Relaxed structures: In3GaP3As

In In3GaP3As, every Ga atom was replaced by Al or Sb. Each began in the structure of In3GaP3As, and the atoms and the lattice relaxed within its symmetry.

In3GaP3As (Amm2), relaxed in GAM (VASP):
{"group": "Amm2", "cell": {"a": 4.186, "b": 8.359, "c": 11.854}, "sites": [["As", "2b", 0.5, 0, 0.3835], ["Ga", "2a", 0, 0, 0.5056], ["In", "2a", 0, 0, 0.0001], ["In", "4e", 0.5, 0.2433, 0.7471], ["P", "2b", 0.5, 0, 0.8761], ["P", "4d", 0, 0.24, 0.6202]]}

In3GaP3As (Amm2), relaxed in r2SCAN+rVV10 (our DFT code):
{"group": "Amm2", "cell": {"a": 4.119, "b": 8.226, "c": 11.67}, "sites": [["As", "2b", 0.5, 0, 0.3849], ["Ga", "2a", 0, 0, 0.5043], ["In", "2a", 0, 0, 0.0003], ["In", "4e", 0.5, 0.2464, 0.7478], ["P", "2b", 0.5, 0, 0.8756], ["P", "4d", 0, 0.2394, 0.6196]]}

In3GaP3As (Amm2), relaxed in HISS+SOC (our DFT code):
{"group": "Amm2", "cell": {"a": 4.106, "b": 8.198, "c": 11.628}, "sites": [["As", "2b", 0.5, 0, 0.3844], ["Ga", "2a", 0, 0, 0.5044], ["In", "2a", 0, 0, 0.0001], ["In", "4e", 0.5, 0.2461, 0.7478], ["P", "2b", 0.5, 0, 0.8755], ["P", "4d", 0, 0.2401, 0.62]]}

In3AlP3As (Amm2), relaxed in GAM (VASP):
{"group": "Amm2", "cell": {"a": 4.176, "b": 8.333, "c": 11.812}, "sites": [["Al", "2a", 0, 0, 0.506], ["As", "2b", 0.5, 0, 0.3855], ["In", "2a", 0, 0, 0], ["In", "4e", 0.5, 0.2441, 0.7471], ["P", "2b", 0.5, 0, 0.8759], ["P", "4d", 0, 0.2384, 0.6192]]}

In3AlP3As (Amm2), relaxed in HISS+SOC (our DFT code):
{"group": "Amm2", "cell": {"a": 4.111, "b": 8.202, "c": 11.618}, "sites": [["Al", "2a", 0, 0, 0.5044], ["As", "2b", 0.5, 0, 0.3849], ["In", "2a", 0, 0, 0.9999], ["In", "4e", 0.5, 0.2468, 0.7478], ["P", "2b", 0.5, 0, 0.8754], ["P", "4d", 0, 0.2402, 0.6199]]}

In3SbP3As (Amm2), relaxed in PBEsol (our DFT code):
{"group": "Amm2", "cell": {"a": 4.139, "b": 9.541, "c": 10.163}, "sites": [["As", "2b", 0.5, 0, 0.4075], ["In", "2a", 0, 0, 0.9696], ["In", "4e", 0.5, 0.228, 0.2523], ["P", "2b", 0.5, 0, 0.822], ["P", "4d", 0, 0.2194, 0.1084], ["Sb", "2a", 0, 0, 0.5796]]}

In3SbP3As (Amm2), relaxed in GAM (VASP) (doubtful: it relaxed to a cell whose proportions differ from the given one's by over 8%):
{"group": "Amm2", "cell": {"a": 4.178, "b": 9.466, "c": 11.348}, "sites": [["As", "2b", 0.5, 0, 0.3827], ["In", "2a", 0, 0, 0.9921], ["In", "4e", 0.5, 0.2498, 0.7465], ["P", "2b", 0.5, 0, 0.8571], ["P", "4d", 0, 0.2243, 0.1179], ["Sb", "2a", 0, 0, 0.5393]]}

In3SbP3As (Amm2), relaxed in r2SCAN+rVV10 (our DFT code):
{"group": "Amm2", "cell": {"a": 4.14, "b": 9.566, "c": 10.273}, "sites": [["As", "2b", 0.5, 0, 0.4025], ["In", "2a", 0, 0, 0.9739], ["In", "4e", 0.5, 0.2318, 0.2516], ["P", "2b", 0.5, 0, 0.8289], ["P", "4d", 0, 0.2194, 0.1096], ["Sb", "2a", 0, 0, 0.5724]]}

In3SbP3As (Amm2), relaxed in HSE06 (our DFT code):
{"group": "Amm2", "cell": {"a": 4.143, "b": 9.532, "c": 10.428}, "sites": [["As", "2b", 0.5, 0, 0.4024], ["In", "2a", 0, 0, 0.9746], ["In", "4e", 0.5, 0.2328, 0.2499], ["P", "2b", 0.5, 0, 0.8317], ["P", "4d", 0, 0.2187, 0.1107], ["Sb", "2a", 0, 0, 0.57]]}

In3SbP3As (Amm2), relaxed in HISS+SOC (our DFT code):
{"group": "Amm2", "cell": {"a": 4.111, "b": 9.459, "c": 10.465}, "sites": [["As", "2b", 0.5, 0, 0.3988], ["In", "2a", 0, 0, 0.9777], ["In", "4e", 0.5, 0.236, 0.2494], ["P", "2b", 0.5, 0, 0.8366], ["P", "4d", 0, 0.2187, 0.1118], ["Sb", "2a", 0, 0, 0.5644]]}

In3SbP3As (Amm2), held on the lattice of In3GaP3As, relaxed in r2SCAN (our DFT code):
{"group": "Amm2", "cell": {"a": 4.136, "b": 8.256, "c": 11.703}, "sites": [["As", "2b", 0.5, 0, 0.4072], ["In", "2a", 0, 0, 0.9615], ["In", "4e", 0.5, 0.2202, 0.2451], ["P", "2b", 0.5, 0, 0.8388], ["P", "4d", 0, 0.1978, 0.1239], ["Sb", "2a", 0, 0, 0.5546]]}

In3SbP3As (Amm2), held on the lattice of In3GaP3As, relaxed in PBEsol (our DFT code):
{"group": "Amm2", "cell": {"a": 4.121, "b": 8.222, "c": 11.65}, "sites": [["As", "2b", 0.5, 0, 0.423], ["In", "2a", 0, 0, 0.9466], ["In", "4e", 0.5, 0.2054, 0.2465], ["P", "2b", 0.5, 0, 0.8206], ["P", "4d", 0, 0.1853, 0.1207], ["Sb", "2a", 0, 0, 0.5753]]}

In3SbP3As (Amm2), held on the lattice of In3GaP3As, relaxed in GAM (VASP):
{"group": "Amm2", "cell": {"a": 4.188, "b": 8.359, "c": 11.847}, "sites": [["As", "2b", 0.5, 0, 0.3763], ["In", "2a", 0, 0, 0.9916], ["In", "4e", 0.5, 0.2482, 0.7452], ["P", "2b", 0.5, 0, 0.8686], ["P", "4d", 0, 0.2314, 0.1276], ["Sb", "2a", 0, 0, 0.5178]]}

In3SbP3As (Amm2), held on the lattice of In3GaP3As, relaxed in HSE06 (our DFT code):
{"group": "Amm2", "cell": {"a": 4.137, "b": 8.256, "c": 11.702}, "sites": [["As", "2b", 0.5, 0, 0.4062], ["In", "2a", 0, 0, 0.9626], ["In", "4e", 0.5, 0.2214, 0.2447], ["P", "2b", 0.5, 0, 0.84], ["P", "4d", 0, 0.1986, 0.1243], ["Sb", "2a", 0, 0, 0.5531]]}

In3SbP3As (Amm2), held on the lattice of In3GaP3As, relaxed in HISS+SOC (our DFT code):
{"group": "Amm2", "cell": {"a": 4.107, "b": 8.199, "c": 11.623}, "sites": [["As", "2b", 0.5, 0, 0.4036], ["In", "2a", 0, 0, 0.9651], ["In", "4e", 0.5, 0.2242, 0.2445], ["P", "2b", 0.5, 0, 0.8429], ["P", "4d", 0, 0.2005, 0.1248], ["Sb", "2a", 0, 0, 0.5497]]}
